Relaxed structures: TaIrSi

In TaIrSi, one Ta atom in 8 was replaced by Ag, Cd or Pb. All runs used one cell of 24 atoms, in which the atoms and the lattice relaxed.

TaIrSi (Pnma), relaxed in HSEsol:
{"group": "Pnma", "cell": {"a": 6.358, "b": 3.755, "c": 7.21}, "sites": [["Ir", "4c", 0.1443, 0.25, 0.5648], ["Si", "4c", 0.2315, 0.75, 0.3758], ["Ta", "4c", 0.0234, 0.25, 0.1719]]}

Ag substituting for Ta in TaIrSi (Pnma), 1 in 8, relaxed in r2SCAN:
24
Lattice="-6.3923 3.8213 -0.0077 6.3923 3.8213 0.0077 -0.0088 -3.8213 -7.2559" pbc="T T T"
Ir -2.273 0.955 -6.736
Ir 4.19 0.955 -6.744
Si 1.734 0.955 -6.388
Si -4.66 0.955 -6.335
Ta -0.159 -0.93 -6.028
Ta -0.159 2.841 -6.028
Ta 3.046 2.764 -4.852
Ta -3.346 2.968 -4.86
Si -1.483 0.955 -4.516
Si 4.963 0.955 -4.512
Ir 0.882 0.955 -4.144
Ir 0.974 4.777 -4.075
Ir -0.939 -0.973 -3.179
Ir -0.939 2.884 -3.179
Si 1.477 2.847 -2.713
Si -4.915 2.885 -2.721
Ag -3.046 0.955 -2.468
Ta 3.315 0.955 -2.389
Ta 0.147 0.955 -1.277
Ta 0.11 4.777 -1.223
Si -1.752 2.87 -0.915
Si 4.64 2.862 -0.907
Ir 2.239 2.829 -0.437
Ir -4.153 2.903 -0.445

Ag substituting for Ta in TaIrSi (Pnma), 1 in 8, relaxed in PBEsol:
24
Lattice="-6.3514 3.8159 -0.0071 6.3514 3.8159 0.0071 -0.0081 -3.8159 -7.2383" pbc="T T T"
Ir -2.257 0.954 -6.734
Ir 4.159 0.954 -6.735
Si 1.717 0.954 -6.367
Si -4.639 0.954 -6.318
Ta -0.161 -0.928 -6.008
Ta -0.161 2.836 -6.008
Ta -3.325 2.954 -4.853
Ta 3.026 2.77 -4.846
Si -1.483 0.954 -4.507
Si 4.924 0.954 -4.506
Ir 0.881 0.954 -4.124
Ir 0.969 4.77 -4.057
Ir -0.935 -0.97 -3.176
Ir -0.935 2.878 -3.176
Si 1.478 2.845 -2.705
Si -4.873 2.879 -2.712
Ag -3.021 0.954 -2.449
Ta 3.302 0.954 -2.377
Ta 0.15 0.954 -1.279
Ta 0.113 4.77 -1.226
Si -1.736 2.862 -0.915
Si 4.615 2.862 -0.908
Ir 2.222 2.825 -0.432
Ir -4.13 2.899 -0.439

Ag substituting for Ta in TaIrSi (Pnma), 1 in 8, relaxed in r2SCAN+rVV10:
24
Lattice="-6.3734 3.8116 -0.007 6.3734 3.8116 0.007 -0.008 -3.8116 -7.2402" pbc="T T T"
Ir -2.266 0.953 -6.725
Ir 4.177 0.953 -6.732
Si 1.728 0.953 -6.372
Si -4.648 0.953 -6.322
Ta -0.158 -0.928 -6.014
Ta -0.158 2.834 -6.014
Ta 3.037 2.76 -4.842
Ta -3.336 2.958 -4.849
Si -1.482 0.953 -4.506
Si 4.947 0.953 -4.504
Ir 0.879 0.953 -4.133
Ir 0.972 4.765 -4.066
Ir -0.936 -0.97 -3.172
Ir -0.936 2.876 -3.172
Si 1.476 2.841 -2.707
Si -4.897 2.877 -2.714
Ag -3.036 0.953 -2.457
Ta 3.307 0.953 -2.383
Ta 0.147 0.953 -1.275
Ta 0.111 4.765 -1.223
Si -1.746 2.862 -0.914
Si 4.628 2.856 -0.907
Ir 2.234 2.823 -0.437
Ir -4.14 2.894 -0.444

Ag substituting for Ta in TaIrSi (Pnma), 1 in 8, relaxed in HSE06:
24
Lattice="-6.3806 3.818 -0.0058 6.3806 3.818 0.0058 -0.0067 -3.818 -7.2304" pbc="T T T"
Ir -2.27 0.955 -6.711
Ir 4.179 0.955 -6.717
Si 1.728 0.955 -6.374
Si -4.645 0.955 -6.309
Ta -0.157 -0.934 -6.009
Ta -0.157 2.843 -6.009
Ta 3.048 2.753 -4.835
Ta -3.333 2.975 -4.841
Si -1.473 0.954 -4.499
Si 4.961 0.955 -4.492
Ir 0.879 0.954 -4.136
Ir 0.982 4.773 -4.058
Ir -0.93 -0.973 -3.177
Ir -0.93 2.882 -3.177
Si 1.477 2.847 -2.7
Si -4.904 2.88 -2.706
Ag -3.034 0.954 -2.451
Ta 3.3 0.955 -2.377
Ta 0.141 0.955 -1.282
Ta 0.102 4.773 -1.226
Si -1.757 2.866 -0.915
Si 4.623 2.861 -0.909
Ir 2.235 2.824 -0.425
Ir -4.146 2.903 -0.43

Ag substituting for Ta in TaIrSi (Pnma), 1 in 8, relaxed in HSEsol:
24
Lattice="-6.3422 3.7968 -0.0047 6.3422 3.7968 0.0047 -0.0055 -3.7968 -7.1914" pbc="T T T"
Ir -2.256 0.949 -6.678
Ir 4.152 0.949 -6.684
Si -4.618 0.949 -6.275
Si 1.717 0.949 -6.337
Ta -0.155 -0.929 -5.974
Ta -0.155 2.827 -5.974
Ta 3.031 2.74 -4.811
Ta -3.312 2.955 -4.815
Si -1.467 0.949 -4.475
Si 4.929 0.949 -4.47
Ir 0.874 0.949 -4.11
Ir 0.975 4.746 -4.034
Ir -0.923 -0.967 -3.159
Ir -0.923 2.865 -3.159
Si 1.472 2.832 -2.686
Si -4.871 2.863 -2.691
Ag -3.014 0.949 -2.439
Ta 3.283 0.949 -2.363
Ta 0.14 0.949 -1.276
Ta 0.102 4.746 -1.22
Si -1.746 2.848 -0.91
Si 4.596 2.848 -0.906
Ir 2.223 2.809 -0.423
Ir -4.12 2.886 -0.428

Cd substituting for Ta in TaIrSi (Pnma), 1 in 8, relaxed in r2SCAN:
24
Lattice="-6.3988 3.8303 -0.0096 6.3988 3.8303 0.0096 -0.011 -3.8303 -7.2683" pbc="T T T"
Ir -2.288 0.958 -6.751
Ir 4.184 0.958 -6.769
Si 1.718 0.958 -6.412
Si -4.665 0.958 -6.327
Ta -0.15 -0.949 -6.035
Ta -0.15 2.864 -6.035
Ta 3.045 2.752 -4.877
Ta -3.353 2.994 -4.886
Si -1.465 0.958 -4.565
Si 4.976 0.958 -4.525
Ir 0.879 0.958 -4.159
Ir 0.989 4.788 -4.049
Ir -0.962 -0.969 -3.192
Ir -0.962 2.884 -3.192
Si 1.455 2.824 -2.726
Si -4.943 2.921 -2.736
Cd -3.053 0.958 -2.4
Ta 3.32 0.958 -2.405
Ta 0.163 0.958 -1.251
Ta 0.112 4.788 -1.233
Si 4.666 2.848 -0.887
Si -1.733 2.897 -0.897
Ir -4.156 2.916 -0.459
Ir 2.243 2.83 -0.45

Cd substituting for Ta in TaIrSi (Pnma), 1 in 8, relaxed in PBEsol:
24
Lattice="-6.3593 3.8249 -0.0099 6.3593 3.8249 0.0099 -0.0113 -3.8249 -7.2501" pbc="T T T"
Ir 4.155 0.956 -6.759
Ir -2.272 0.956 -6.749
Si 1.703 0.956 -6.391
Si -4.644 0.956 -6.31
Ta -0.154 -0.948 -6.013
Ta -0.154 2.86 -6.013
Ta 3.027 2.758 -4.869
Ta -3.333 2.979 -4.879
Si -1.467 0.956 -4.555
Si 4.936 0.956 -4.517
Ir 0.876 0.956 -4.14
Ir 0.982 4.781 -4.033
Ir -0.956 -0.966 -3.188
Ir -0.956 2.879 -3.188
Si 1.455 2.822 -2.717
Si -4.905 2.916 -2.727
Cd -3.031 0.956 -2.392
Ta 3.306 0.956 -2.392
Ta 0.166 0.956 -1.253
Ta 0.115 4.781 -1.236
Si 4.642 2.849 -0.888
Si -1.718 2.889 -0.898
Ir -4.133 2.912 -0.452
Ir 2.226 2.826 -0.442

Cd substituting for Ta in TaIrSi (Pnma), 1 in 8, relaxed in r2SCAN+rVV10:
24
Lattice="-6.3798 3.8211 -0.011 6.3798 3.8211 0.011 -0.0125 -3.8211 -7.2538" pbc="T T T"
Ir 4.166 0.955 -6.753
Ir -2.282 0.955 -6.741
Si 1.708 0.955 -6.398
Si -4.653 0.955 -6.317
Ta -0.153 -0.949 -6.023
Ta -0.153 2.859 -6.023
Ta 3.036 2.746 -4.867
Ta -3.344 2.985 -4.878
Si -1.465 0.955 -4.558
Si 4.959 0.955 -4.514
Ir 0.876 0.955 -4.15
Ir 0.989 4.776 -4.041
Ir -0.96 -0.965 -3.187
Ir -0.96 2.876 -3.187
Si 1.452 2.818 -2.718
Si -4.928 2.913 -2.729
Cd -3.044 0.955 -2.395
Ta 3.31 0.955 -2.397
Ta 0.162 0.955 -1.251
Ta 0.113 4.776 -1.233
Si 4.653 2.843 -0.886
Si -1.726 2.888 -0.897
Ir -4.142 2.907 -0.459
Ir 2.238 2.825 -0.448

Cd substituting for Ta in TaIrSi (Pnma), 1 in 8, relaxed in HSE06:
24
Lattice="-6.3895 3.8244 -0.0084 6.3895 3.8244 0.0084 -0.0097 -3.8244 -7.2431" pbc="T T T"
Ir -2.289 0.956 -6.723
Ir 4.168 0.956 -6.743
Si 1.71 0.956 -6.396
Si -4.654 0.956 -6.302
Ta -0.146 -0.953 -6.017
Ta -0.146 2.865 -6.017
Ta 3.046 2.736 -4.862
Ta -3.343 3 -4.871
Si -1.454 0.956 -4.552
Si 4.974 0.956 -4.505
Ir 0.875 0.956 -4.148
Ir 0.99 4.781 -4.032
Ir -0.955 -0.966 -3.188
Ir -0.955 2.878 -3.188
Si 1.456 2.821 -2.716
Si -4.934 2.916 -2.724
Cd -3.047 0.956 -2.389
Ta 3.311 0.956 -2.396
Ta 0.157 0.956 -1.248
Ta 0.105 4.781 -1.232
Si 4.654 2.845 -0.884
Si -1.735 2.892 -0.893
Ir 2.243 2.824 -0.441
Ir -4.147 2.913 -0.45

Cd substituting for Ta in TaIrSi (Pnma), 1 in 8, relaxed in HSEsol:
24
Lattice="-6.3504 3.8041 -0.0079 6.3504 3.8041 0.0079 -0.009 -3.8041 -7.2031" pbc="T T T"
Ir -2.275 0.951 -6.689
Ir 4.142 0.951 -6.71
Si 1.7 0.951 -6.359
Si -4.628 0.951 -6.267
Ta -0.145 -0.946 -5.981
Ta -0.145 2.848 -5.981
Ta 3.029 2.725 -4.837
Ta -3.322 2.981 -4.845
Si -1.448 0.951 -4.525
Si 4.942 0.951 -4.483
Ir 0.869 0.951 -4.121
Ir 0.983 4.755 -4.008
Ir -0.948 -0.962 -3.17
Ir -0.948 2.864 -3.17
Si 1.45 2.807 -2.7
Si -4.9 2.899 -2.708
Cd -3.027 0.951 -2.376
Ta 3.292 0.951 -2.381
Ta 0.156 0.951 -1.244
Ta 0.105 4.755 -1.226
Si 4.626 2.831 -0.881
Si -1.724 2.876 -0.889
Ir 2.229 2.81 -0.439
Ir -4.121 2.897 -0.447

Pb substituting for Ta in TaIrSi (Pnma), 1 in 8, relaxed in r2SCAN:
24
Lattice="-6.4694 3.8456 -0.0086 6.4694 3.8456 0.0086 -0.0099 -3.8456 -7.2713" pbc="T T T"
Ir 4.212 0.961 -6.764
Ir -2.335 0.961 -6.715
Si 1.713 0.961 -6.446
Si -4.707 0.961 -6.298
Ta -0.13 -0.973 -6.042
Ta -0.13 2.896 -6.042
Ta 3.069 2.713 -4.893
Ta -3.401 3.055 -4.901
Si -1.414 0.961 -4.61
Si 5.035 0.961 -4.524
Ir 0.894 0.961 -4.184
Ir 0.96 4.807 -4.052
Ir -0.963 -0.978 -3.204
Ir -0.963 2.901 -3.204
Si 1.442 2.793 -2.737
Si -5.027 2.975 -2.745
Pb -3.092 0.961 -2.408
Ta 3.366 0.961 -2.419
Ta 0.183 0.961 -1.195
Ta 0.079 4.807 -1.227
Si 4.743 2.834 -0.856
Si -1.726 2.934 -0.864
Ir 2.273 2.825 -0.458
Ir -4.196 2.943 -0.467

Pb substituting for Ta in TaIrSi (Pnma), 1 in 8, relaxed in PBEsol:
24
Lattice="-6.4289 3.8396 -0.011 6.4289 3.8396 0.011 -0.0125 -3.8396 -7.2547" pbc="T T T"
Ir 4.18 0.96 -6.75
Ir -2.323 0.96 -6.719
Si 1.697 0.96 -6.426
Si -4.691 0.96 -6.287
Ta -0.137 -0.972 -6.021
Ta -0.137 2.892 -6.021
Ta 3.052 2.727 -4.885
Ta -3.377 3.033 -4.896
Si -1.416 0.96 -4.605
Si 4.991 0.96 -4.514
Ir 0.891 0.96 -4.166
Ir 0.949 4.799 -4.037
Ir -0.959 -0.976 -3.2
Ir -0.959 2.895 -3.2
Si 1.438 2.791 -2.727
Si -4.99 2.968 -2.738
Pb -3.071 0.96 -2.401
Ta 3.348 0.96 -2.4
Ta 0.182 0.96 -1.202
Ta 0.085 4.799 -1.233
Si 4.72 2.833 -0.854
Si -1.709 2.926 -0.865
Ir -4.171 2.939 -0.46
Ir 2.257 2.82 -0.449

Pb substituting for Ta in TaIrSi (Pnma), 1 in 8, relaxed in r2SCAN+rVV10:
24
Lattice="-6.4508 3.8348 -0.0094 6.4508 3.8348 0.0094 -0.0108 -3.8348 -7.2559" pbc="T T T"
Ir 4.193 0.959 -6.75
Ir -2.331 0.959 -6.704
Si 1.705 0.959 -6.428
Si -4.697 0.959 -6.288
Ta -0.132 -0.973 -6.028
Ta -0.132 2.89 -6.028
Ta 3.061 2.713 -4.881
Ta -3.39 3.04 -4.891
Si -1.414 0.959 -4.601
Si 5.018 0.959 -4.515
Ir 0.89 0.959 -4.172
Ir 0.959 4.793 -4.042
Ir -0.961 -0.975 -3.196
Ir -0.961 2.892 -3.196
Si 1.441 2.786 -2.73
Si -5.01 2.966 -2.739
Pb -3.082 0.959 -2.403
Ta 3.357 0.959 -2.412
Ta 0.181 0.959 -1.193
Ta 0.081 4.793 -1.225
Si 4.731 2.828 -0.855
Si -1.72 2.925 -0.864
Ir 2.268 2.82 -0.458
Ir -4.183 2.932 -0.467

Pb substituting for Ta in TaIrSi (Pnma), 1 in 8, relaxed in HSE06:
24
Lattice="-6.4515 3.8373 -0.0072 6.4515 3.8373 0.0072 -0.0083 -3.8373 -7.2483" pbc="T T T"
Ir -2.334 0.959 -6.692
Ir 4.185 0.959 -6.744
Si 1.702 0.959 -6.423
Si -4.693 0.959 -6.282
Ta -0.128 -0.975 -6.025
Ta -0.128 2.894 -6.025
Ta 3.066 2.707 -4.879
Ta -3.386 3.049 -4.886
Si -1.406 0.959 -4.597
Si 5.028 0.959 -4.508
Ir 0.887 0.959 -4.171
Ir 0.966 4.797 -4.033
Ir -0.957 -0.974 -3.196
Ir -0.957 2.893 -3.196
Si 1.444 2.784 -2.729
Si -5.008 2.972 -2.736
Pb -3.082 0.959 -2.395
Ta 3.354 0.959 -2.417
Ta 0.178 0.959 -1.188
Ta 0.077 4.797 -1.223
Si 4.727 2.828 -0.853
Si -1.725 2.928 -0.86
Ir 2.272 2.824 -0.456
Ir -4.18 2.932 -0.464

Pb substituting for Ta in TaIrSi (Pnma), 1 in 8, relaxed in HSEsol:
24
Lattice="-6.4111 3.8155 -0.0066 6.4111 3.8155 0.0066 -0.0076 -3.8155 -7.2088" pbc="T T T"
Ir -2.318 0.954 -6.662
Ir 4.158 0.954 -6.712
Si 1.69 0.954 -6.384
Si -4.665 0.954 -6.248
Ta -0.127 -0.971 -5.989
Ta -0.127 2.878 -5.989
Ta 3.047 2.695 -4.852
Ta -3.364 3.028 -4.859
Si -1.403 0.954 -4.574
Si 4.994 0.954 -4.486
Ir 0.877 0.954 -4.144
Ir 0.962 4.769 -4.007
Ir -0.951 -0.968 -3.177
Ir -0.951 2.875 -3.177
Si 1.438 2.769 -2.713
Si -4.973 2.955 -2.72
Pb -3.06 0.954 -2.383
Ta 3.334 0.954 -2.405
Ta 0.178 0.954 -1.184
Ta 0.08 4.769 -1.218
Si -1.713 2.91 -0.856
Si 4.698 2.813 -0.85
Ir 2.258 2.811 -0.455
Ir -4.153 2.912 -0.461
